Relaxed structures: MoAs2

In MoAs2, one Mo atom in 12 was replaced by Al or Se. All runs used one cell of 36 atoms, in which the atoms and the lattice relaxed.

MoAs2 (C2/m), relaxed in r2SCAN+rVV10:
{"group": "C2/m", "cell": {"a": 9.048, "b": 3.311, "c": 7.722, "beta": 119.35}, "sites": [["As", "4i", 0.0973, 0, 0.8949], ["As", "4i", 0.1451, 0.5, 0.5312], ["Mo", "4i", 0.1543, 0.5, 0.2022]]}

Al substituting for Mo in MoAs2 (C2/m), 1 in 12, relaxed in r2SCAN:
36
Lattice="0.7551 5.0393 6.6962 0.7551 -5.0393 6.6962 9.1236 0 0.0007" pbc="T T T"
As 3.325 0.02 0.678
Al 0.754 0.02 1.333
As 1.465 -1.675 3.122
As 5.983 0.02 3.141
As 1.465 1.715 3.122
As 8.379 0.02 3.507
As 3.851 -1.689 3.564
As 3.851 1.73 3.564
Mo 9.222 -1.646 5.324
Mo 4.644 0.02 5.336
Mo 9.222 1.686 5.324
Mo 4.691 -3.331 5.359
Mo 4.691 3.372 5.359
As 2.036 -3.238 5.977
As 6.588 -1.657 5.995
As 2.024 0.02 5.966
As 6.588 1.697 5.995
As 2.036 3.279 5.977
As 8.584 -3.24 7.353
As 4.034 -1.635 7.418
As 8.58 0.02 7.391
As 4.034 1.676 7.418
As 8.584 3.281 7.353
Mo 5.95 -3.296 8.038
Mo 1.396 -1.573 8.047
Mo 1.396 1.613 8.047
Mo 5.95 3.337 8.038
Mo 5.945 0.02 8.052
As 6.776 -1.656 9.845
As 6.776 1.697 9.845
As 2.22 0.02 9.887
As 9.198 -1.635 10.275
As 4.636 0.02 10.28
As 9.198 1.676 10.275
Mo 9.981 0.02 12.146
As 7.355 0.02 12.729

Al substituting for Mo in MoAs2 (C2/m), 1 in 12, relaxed in PBEsol:
36
Lattice="0.7705 4.9559 6.6633 0.7705 -4.9559 6.6633 9.0996 0 0.0244" pbc="T T T"
As 3.306 0.02 0.702
Al 0.734 0.02 1.292
As 1.468 -1.645 3.114
As 5.975 0.02 3.143
As 1.468 1.685 3.114
As 8.375 0.02 3.516
As 3.855 -1.663 3.559
As 3.855 1.703 3.559
Mo 9.215 -1.623 5.329
Mo 4.645 0.02 5.328
Mo 9.215 1.663 5.329
Mo 4.693 -3.282 5.352
Mo 4.693 3.322 5.352
As 2.065 -3.187 5.922
As 2.05 0.02 5.925
As 2.065 3.227 5.922
As 6.599 -1.628 5.965
As 6.599 1.668 5.965
As 8.56 -3.188 7.359
As 4.028 -1.613 7.407
As 8.558 0.02 7.395
As 4.028 1.653 7.407
As 8.56 3.228 7.359
Mo 5.957 -3.246 8.008
Mo 1.407 -1.555 8.002
Mo 5.948 0.02 8.02
Mo 1.407 1.595 8.002
Mo 5.957 3.286 8.008
As 6.783 -1.628 9.809
As 2.238 0.02 9.838
As 6.783 1.668 9.809
As 9.201 -1.607 10.247
As 4.651 0.02 10.239
As 9.201 1.647 10.247
Mo 9.999 0.02 12.111
As 7.386 0.02 12.663

Al substituting for Mo in MoAs2 (C2/m), 1 in 12, relaxed in r2SCAN+rVV10:
36
Lattice="0.7536 5.0129 6.6826 0.7536 -5.0129 6.6826 9.1024 0 0.0011" pbc="T T T"
As 3.312 0.02 0.681
Al 0.749 0.02 1.327
As 1.465 -1.663 3.119
As 5.972 0.02 3.137
As 1.465 1.703 3.119
As 8.359 0.02 3.497
As 3.841 -1.68 3.555
As 3.841 1.72 3.555
Mo 4.679 -3.316 5.347
Mo 9.2 -1.637 5.313
Mo 4.633 0.02 5.325
Mo 9.2 1.678 5.313
Mo 4.679 3.356 5.347
As 2.036 -3.223 5.96
As 6.576 -1.646 5.98
As 2.023 0.02 5.953
As 6.576 1.687 5.98
As 2.036 3.264 5.96
As 8.56 -3.225 7.342
As 8.56 3.266 7.342
As 4.022 -1.626 7.408
As 8.559 0.02 7.382
As 4.022 1.667 7.408
Mo 5.937 -3.283 8.022
Mo 1.395 -1.57 8.031
Mo 5.932 0.02 8.038
Mo 1.395 1.61 8.031
Mo 5.937 3.323 8.022
As 6.764 -1.648 9.827
As 6.764 1.688 9.827
As 2.216 0.02 9.868
As 9.175 -1.627 10.253
As 4.622 0.02 10.257
As 9.175 1.667 10.253
Mo 9.958 0.02 12.121
As 7.341 0.02 12.696

Al substituting for Mo in MoAs2 (C2/m), 1 in 12, relaxed in HSE06:
36
Lattice="0.7341 4.9648 6.6689 0.7341 -4.9648 6.6689 9.0651 0 -0.0213" pbc="T T T"
As 3.301 0.02 0.675
Al 0.747 0.02 1.335
As 1.459 -1.646 3.126
As 5.942 0.02 3.129
As 1.459 1.686 3.126
As 3.816 -1.665 3.533
As 8.309 0.02 3.464
As 3.816 1.705 3.533
Mo 4.649 -3.295 5.315
Mo 9.143 -1.625 5.273
Mo 4.597 0.02 5.304
Mo 9.143 1.665 5.273
Mo 4.649 3.335 5.315
As 2.015 -3.182 5.934
As 6.528 -1.632 5.939
As 1.995 0.02 5.938
As 6.528 1.672 5.939
As 2.015 3.222 5.934
As 8.502 -3.188 7.301
As 8.502 3.228 7.301
As 3.99 -1.607 7.401
As 8.508 0.02 7.352
As 3.99 1.647 7.401
Mo 5.898 -3.254 8.004
Mo 1.373 -1.563 8.016
Mo 5.888 0.02 8.023
Mo 1.373 1.603 8.016
Mo 5.898 3.294 8.004
As 6.719 -1.628 9.801
As 6.719 1.668 9.801
As 2.179 0.02 9.851
As 9.11 -1.612 10.2
As 4.569 0.02 10.216
As 9.11 1.652 10.2
Mo 9.878 0.02 12.08
As 7.279 0.02 12.642

Se substituting for Mo in MoAs2 (C2/m), 1 in 12, relaxed in r2SCAN:
36
Lattice="0.7754 5.1484 6.6521 0.7754 -5.1484 6.6521 9.1723 0 0.0226" pbc="T T T"
As 3.588 0.021 0.675
Se 1.299 0.021 1.691
As 5.981 0.021 3.013
As 1.506 -1.911 3.13
As 1.506 1.953 3.13
As 3.908 -1.741 3.532
As 8.331 0.021 3.527
As 3.908 1.782 3.532
Mo 4.701 -3.311 5.348
Mo 9.244 -1.627 5.263
Mo 4.646 0.021 5.277
Mo 9.244 1.668 5.263
Mo 4.701 3.353 5.348
As 2.01 0.021 5.882
As 1.991 -3.3 5.952
As 6.631 -1.655 5.956
As 6.631 1.696 5.956
As 1.991 3.342 5.952
As 8.658 -3.298 7.295
As 4.036 -1.628 7.335
As 8.604 0.021 7.346
As 4.036 1.669 7.335
As 8.658 3.339 7.295
Mo 6.007 -3.227 7.965
Mo 1.388 -1.543 7.979
Mo 5.977 0.021 7.998
Mo 1.388 1.584 7.979
Mo 6.007 3.268 7.965
As 6.817 -1.676 9.801
As 2.261 0.021 9.839
As 6.817 1.717 9.801
As 9.219 -1.638 10.245
As 9.219 1.68 10.245
As 4.684 0.021 10.302
Mo 10.026 0.021 12.066
As 7.396 0.021 12.668

Se substituting for Mo in MoAs2 (C2/m), 1 in 12, relaxed in PBEsol:
36
Lattice="0.7823 5.0137 6.6582 0.7823 -5.0137 6.6582 9.1484 0 0.0349" pbc="T T T"
As 3.505 0.02 0.687
Se 1.211 0.02 1.706
As 6 0.02 3.082
As 1.516 -1.89 3.166
As 1.516 1.93 3.166
As 3.915 -1.682 3.544
As 3.915 1.723 3.544
As 8.358 0.02 3.567
Mo 4.706 -3.28 5.347
Mo 9.243 -1.625 5.302
Mo 4.667 0.02 5.299
Mo 9.243 1.665 5.302
Mo 4.706 3.321 5.347
As 2.028 -3.25 5.939
As 2.039 0.02 5.884
As 2.028 3.291 5.939
As 6.634 -1.638 5.96
As 6.634 1.679 5.96
As 8.622 -3.25 7.344
As 8.622 3.29 7.344
As 4.028 -1.614 7.363
As 8.573 0.02 7.371
As 4.028 1.654 7.363
Mo 6.003 -3.21 7.982
Mo 1.388 -1.524 7.976
Mo 5.957 0.02 8
Mo 1.388 1.565 7.976
Mo 6.003 3.251 7.982
As 6.802 -1.63 9.802
As 2.247 0.02 9.829
As 6.802 1.67 9.802
As 9.204 -1.601 10.245
As 9.204 1.641 10.245
As 4.669 0.02 10.254
Mo 10.015 0.02 12.075
As 7.415 0.02 12.626

Se substituting for Mo in MoAs2 (C2/m), 1 in 12, relaxed in r2SCAN+rVV10:
36
Lattice="0.7743 5.122 6.6326 0.7743 -5.122 6.6326 9.1498 0 0.0237" pbc="T T T"
As 3.573 0.021 0.678
Se 1.292 0.021 1.68
As 5.97 0.021 3.01
As 1.505 -1.904 3.121
As 1.505 1.945 3.121
As 3.897 -1.731 3.52
As 8.315 0.021 3.51
As 3.897 1.773 3.52
Mo 9.223 -1.624 5.248
Mo 9.223 1.666 5.248
Mo 4.688 -3.299 5.334
Mo 4.635 0.021 5.262
Mo 4.688 3.34 5.334
As 1.993 -3.287 5.932
As 6.617 -1.647 5.934
As 2.009 0.021 5.858
As 6.617 1.688 5.934
As 1.993 3.328 5.932
As 8.634 -3.287 7.286
As 4.024 -1.621 7.318
As 8.577 0.021 7.326
As 4.024 1.662 7.318
As 8.634 3.329 7.286
Mo 5.996 -3.213 7.941
Mo 5.996 3.254 7.941
Mo 1.384 -1.536 7.955
Mo 5.964 0.021 7.976
Mo 1.384 1.577 7.955
As 6.803 -1.666 9.775
As 2.258 0.021 9.811
As 6.803 1.707 9.775
As 9.195 -1.629 10.213
As 9.195 1.67 10.213
As 4.67 0.021 10.267
Mo 10.004 0.021 12.035
As 7.382 0.021 12.628

Se substituting for Mo in MoAs2 (C2/m), 1 in 12, relaxed in HSE06:
36
Lattice="0.7635 5.088 6.6034 0.7635 -5.088 6.6034 9.1096 0 0.0134" pbc="T T T"
As 3.565 0.02 0.695
Se 1.302 0.02 1.668
As 5.937 0.02 2.978
As 1.496 -1.89 3.107
As 1.496 1.931 3.107
As 3.875 -1.726 3.495
As 8.278 0.02 3.465
As 3.875 1.767 3.495
Mo 9.177 -1.62 5.206
Mo 4.602 0.02 5.225
Mo 9.177 1.661 5.206
Mo 4.654 -3.278 5.306
Mo 4.654 3.319 5.306
As 1.99 0.02 5.824
As 1.986 -3.259 5.904
As 6.58 -1.634 5.888
As 6.58 1.675 5.888
As 1.986 3.3 5.904
As 8.59 -3.262 7.25
As 8.59 3.303 7.25
As 3.995 -1.601 7.289
As 8.532 0.02 7.296
As 3.995 1.641 7.289
Mo 5.964 -3.18 7.9
Mo 1.371 -1.527 7.926
Mo 5.929 0.02 7.94
Mo 1.371 1.568 7.926
Mo 5.964 3.22 7.9
As 6.759 -1.65 9.735
As 6.759 1.691 9.735
As 2.237 0.02 9.776
As 9.137 -1.616 10.154
As 4.631 0.02 10.222
As 9.137 1.657 10.154
Mo 9.946 0.02 11.982
As 7.343 0.02 12.577
